Relaxed structures: FeCoNi

In FeCoNi, every Ni atom was replaced by Mn, Pd or Pt. Each began in the structure of FeCoNi, and the atoms and the lattice relaxed within its symmetry.

FeCoPt (I4mm), spin-polarized, relaxed in PBE (Quantum ESPRESSO) (doubtful):
{"group": "I4mm", "cell": {"a": 2.736, "c": 10.424}, "sites": [["Co", "2a", 0, 0, 0.6775], ["Fe", "2a", 0, 0, 0.3218], ["Pt", "2a", 0, 0, 0.0007]]}

FeCoPt (I4mm), held on the lattice of FeCoNi, spin-polarized, relaxed in PBE (Quantum ESPRESSO):
{"group": "I4mm", "cell": {"a": 2.492, "c": 10.849}, "sites": [["Co", "2a", 0, 0, 0.6735], ["Fe", "2a", 0, 0, 0.3255], ["Pt", "2a", 0, 0, 0.001]]}
